Relaxed structures: Zr2FePtSb2

In Zr2FePtSb2, a fraction x of the Sb atoms was replaced by As. Every composition used one cell of 12 atoms with 4 of these sites, and the atoms and the lattice relaxed.

Zr2FePtSb2 (I-42d), relaxed in PBEsol (VASP):
{"group": "I-42d", "cell": {"a": 6.214, "c": 12.298}, "sites": [["Fe", "4a", 0, 0, 0], ["Pt", "4b", 0, 0, 0.5], ["Sb", "8d", 0.2319, 0.25, 0.125], ["Zr", "8d", 0.2398, 0.75, 0.125]]}

Zr4Fe2Pt2Sb3As (C2), relaxed in HSE06 (VASP):
{"group": "C2", "cell": {"a": 13.597, "b": 6.176, "c": 6.161, "beta": 116.37}, "sites": [["As", "2b", 0, 0.6437, 0.5], ["Fe", "4c", 0.1235, 0.8697, 0.8678], ["Pt", "4c", 0.1228, 0.3781, 0.3762], ["Sb", "2a", 0, 0.1108, 0], ["Sb", "4c", 0.2498, 0.1273, 0.7657], ["Zr", "2a", 0, 0.6389, 0], ["Zr", "2b", 0, 0.1014, 0.5], ["Zr", "4c", 0.2462, 0.6276, 0.7581]]}

Zr4Fe2Pt2Sb3As (C2), relaxed in PBEsol (VASP):
{"group": "C2", "cell": {"a": 13.595, "b": 6.176, "c": 6.159, "beta": 116.47}, "sites": [["As", "2b", 0, 0.6482, 0.5], ["Fe", "4c", 0.1231, 0.8694, 0.8669], ["Pt", "4c", 0.1229, 0.378, 0.376], ["Sb", "2a", 0, 0.1075, 0], ["Sb", "4c", 0.2499, 0.1269, 0.7685], ["Zr", "2a", 0, 0.6348, 0], ["Zr", "2b", 0, 0.1067, 0.5], ["Zr", "4c", 0.2465, 0.6271, 0.7546]]}

Zr4Fe2Pt2Sb3As (C2), relaxed in r2SCAN (VASP):
{"group": "C2", "cell": {"a": 13.691, "b": 6.217, "c": 6.201, "beta": 116.5}, "sites": [["As", "2b", 0, 0.6485, 0.5], ["Fe", "4c", 0.1232, 0.8697, 0.8672], ["Pt", "4c", 0.1232, 0.3774, 0.3757], ["Sb", "2a", 0, 0.1073, 0], ["Sb", "4c", 0.2499, 0.127, 0.7688], ["Zr", "2a", 0, 0.6349, 0], ["Zr", "2b", 0, 0.1067, 0.5], ["Zr", "4c", 0.2463, 0.6273, 0.7545]]}

Zr2FePtSbAs (Cc), relaxed in PBEsol (VASP):
{"group": "Cc", "cell": {"a": 8.655, "b": 8.657, "c": 7.378, "beta": 125.39}, "sites": [["As", "4a", 0.2377, 0.1362, 0.2502], ["Fe", "4a", 0.3798, 0.3695, 0.4997], ["Pt", "4a", 0.3723, 0.122, 0.0001], ["Sb", "4a", 0.2581, 0.3846, 0.7499], ["Zr", "4a", 0.0041, 0.3664, 0.2437], ["Zr", "4a", 0.498, 0.3782, 0.2563]]}

Zr2FePtSbAs (Cc), relaxed in r2SCAN (VASP):
{"group": "Cc", "cell": {"a": 8.712, "b": 8.715, "c": 7.43, "beta": 125.42}, "sites": [["As", "4a", 0.2373, 0.1364, 0.2502], ["Fe", "4a", 0.3795, 0.3697, 0.4997], ["Pt", "4a", 0.3728, 0.1226, 0.0001], ["Sb", "4a", 0.2584, 0.3849, 0.7499], ["Zr", "4a", 0.0037, 0.3664, 0.2432], ["Zr", "4a", 0.4982, 0.378, 0.2569]]}

Zr4Fe2Pt2SbAs3 (C2), relaxed in PBEsol (VASP):
{"group": "C2", "cell": {"a": 13.341, "b": 6.054, "c": 6.074, "beta": 116.78}, "sites": [["As", "2a", 0, 0.3516, 0], ["As", "4c", 0.2499, 0.874, 0.2724], ["Fe", "4c", 0.1262, 0.1296, 0.3712], ["Pt", "4c", 0.1271, 0.6224, 0.88], ["Sb", "2b", 0, 0.8925, 0.5], ["Zr", "2a", 0, 0.8889, 0], ["Zr", "2b", 0, 0.3678, 0.5], ["Zr", "4c", 0.2471, 0.3737, 0.2629]]}

Zr2FePtAs2 (I-42d), relaxed in PBEsol (VASP):
{"group": "I-42d", "cell": {"a": 6.005, "c": 11.781}, "sites": [["As", "8d", 0.2278, 0.25, 0.125], ["Fe", "4a", 0, 0, 0], ["Pt", "4b", 0, 0, 0.5], ["Zr", "8d", 0.2358, 0.75, 0.125]]}

Zr2FePtAs2 (I-42d), relaxed in r2SCAN (VASP):
{"group": "I-42d", "cell": {"a": 6.043, "c": 11.855}, "sites": [["As", "8d", 0.227, 0.25, 0.125], ["Fe", "4a", 0, 0, 0], ["Pt", "4b", 0, 0, 0.5], ["Zr", "8d", 0.2359, 0.75, 0.125]]}
